Relaxed structures: Ta4NbC5

In Ta4NbC5, one Ta atom in 12 (site 2 of 2) was replaced by Ti or W. All runs used one cell of 30 atoms, in which the atoms and the lattice relaxed.

Ta4NbC5 (C2/m), relaxed in r2SCAN (VASP):
{"group": "C2/m", "cell": {"a": 10.486, "b": 3.161, "c": 7.746, "beta": 119.5}, "sites": [["C", "2d", 0, 0.5, 0.5], ["C", "4i", 0.1013, 0, 0.8979], ["C", "4i", 0.2018, 0.5, 0.3031], ["Nb", "2b", 0, 0.5, 0], ["Ta", "4i", 0.0984, 0, 0.396], ["Ta", "4i", 0.2034, 0.5, 0.8028]]}

Ti substituting for Ta (site 2 of 2) in Ta4NbC5 (C2/m), 1 in 12, relaxed in r2SCAN (VASP):
30
Lattice="-5.2322 -4.7343 0.0021 -5.2322 4.7343 0.0021 3.8079 0 -6.7319" pbc="T T T"
Nb -1.428 -3.145 -6.715
Nb -1.428 -0.011 -6.715
Nb -1.424 3.156 -6.717
C -2.863 -1.578 -6.032
C 2.358 -0.002 -6.047
C -2.874 1.58 -6.045
Ta 0.917 -1.578 -5.385
Ta -4.275 -0.013 -5.397
Ta 0.957 1.591 -5.399
C -5.699 -1.578 -4.689
C -0.476 -0.009 -4.689
C -5.708 1.587 -4.687
Ti -1.905 -1.578 -4.055
Ta -7.134 0.018 -4.058
Ta -1.902 1.56 -4.06
C -3.321 -3.149 -3.368
C -3.321 -0.007 -3.368
C -3.328 3.156 -3.364
Ta -4.741 -1.578 -2.684
Ta 0.458 -0.011 -2.675
Ta -4.775 1.589 -2.673
C -0.964 -1.578 -2.048
C -6.187 -0.001 -2.033
C -0.955 1.579 -2.035
Ta -7.59 -1.578 -1.339
Ta -2.354 -0.01 -1.344
Ta -7.587 1.588 -1.342
C -3.784 -1.578 -0.685
C -9.017 -0.001 -0.682
C -3.785 1.579 -0.685

Ti substituting for Ta (site 2 of 2) in Ta4NbC5 (C2/m), 1 in 12, relaxed in PBEsol (VASP):
30
Lattice="-5.1998 -4.7055 0.0024 -5.1998 4.7055 0.0024 3.7848 0 -6.6919" pbc="T T T"
Nb -1.418 -3.128 -6.676
Nb -1.418 -0.009 -6.676
Nb -1.415 3.137 -6.683
C -2.839 -1.568 -5.994
C 2.349 -0.002 -6.015
C -2.85 1.57 -6.012
Ta 0.92 -1.568 -5.352
Ta -4.248 -0.009 -5.358
Ta 0.952 1.578 -5.36
C -5.666 -1.568 -4.667
C -0.477 -0.011 -4.665
C -5.676 1.58 -4.662
Ti -1.891 -1.568 -4.027
Ta -7.089 0.015 -4.027
Ta -1.889 1.553 -4.029
C -3.297 -3.127 -3.349
C -3.297 -0.01 -3.349
C -3.306 3.137 -3.343
Ta -4.713 -1.568 -2.67
Ta 0.458 -0.009 -2.666
Ta -4.742 1.577 -2.664
C -0.958 -1.568 -2.035
C -6.147 -0.001 -2.015
C -0.947 1.57 -2.017
Ta -7.548 -1.568 -1.329
Ta -2.347 -0.008 -1.339
Ta -7.547 1.576 -1.337
C -3.767 -1.568 -0.677
C -8.967 0 -0.674
C -3.767 1.569 -0.677

W substituting for Ta (site 2 of 2) in Ta4NbC5 (C2/m), 1 in 12, relaxed in r2SCAN (VASP):
30
Lattice="-5.2401 -4.7351 0.0007 -5.2401 4.7351 0.0007 3.8119 0 -6.7256" pbc="T T T"
Nb -1.437 -3.129 -6.696
Nb -1.437 -0.027 -6.696
Nb -1.402 3.157 -6.697
C -2.903 -1.578 -6.041
C 2.361 -0.005 -6.043
C -2.879 1.583 -6.042
Ta 0.917 -1.578 -5.374
Ta -4.298 -0.003 -5.386
Ta 0.942 1.582 -5.387
C -5.713 -1.578 -4.682
C -0.462 0.01 -4.687
C -5.702 1.569 -4.687
W -1.879 -1.578 -4.135
Ta -7.154 0.021 -4.062
Ta -1.914 1.558 -4.063
C -3.325 -3.146 -3.361
C -3.325 -0.01 -3.361
C -3.325 3.157 -3.353
Ta -4.761 -1.578 -2.69
Ta 0.456 -0.021 -2.668
Ta -4.784 1.6 -2.667
C -0.968 -1.578 -2.049
C -6.192 0.003 -2.031
C -0.952 1.575 -2.032
Ta -7.59 -1.578 -1.333
Ta -2.357 -0.003 -1.333
Ta -7.597 1.582 -1.332
C -3.789 -1.578 -0.689
C -9.037 0.012 -0.687
C -3.797 1.566 -0.688

W substituting for Ta (site 2 of 2) in Ta4NbC5 (C2/m), 1 in 12, relaxed in PBEsol (VASP):
30
Lattice="-5.2063 -4.7071 0.0003 -5.2063 4.7071 0.0003 3.7868 0 -6.6881" pbc="T T T"
Nb -1.426 -3.125 -6.672
Nb -1.426 -0.013 -6.672
Nb -1.408 3.138 -6.674
C -2.866 -1.569 -6.001
C 2.351 -0.002 -6.011
C -2.856 1.571 -6.011
Ta -4.27 -0.002 -5.355
Ta 0.937 1.571 -5.355
Ta 0.926 -1.569 -5.35
C -5.679 -1.569 -4.667
C -0.469 0 -4.667
C -5.675 1.569 -4.667
W -1.88 -1.569 -4.068
Ta -7.103 0.011 -4.03
Ta -1.897 1.558 -4.031
C -3.305 -3.128 -3.345
C -3.305 -0.01 -3.345
C -3.306 3.138 -3.338
Ta -4.732 -1.569 -2.67
Ta 0.464 -0.011 -2.66
Ta -4.743 1.58 -2.66
C -0.956 -1.569 -2.035
C -6.153 0.002 -2.017
C -0.947 1.567 -2.018
Ta -7.554 -1.569 -1.328
Ta -2.349 -0.003 -1.332
Ta -7.555 1.572 -1.331
C -3.771 -1.569 -0.679
C -8.981 0.01 -0.678
C -3.775 1.559 -0.679
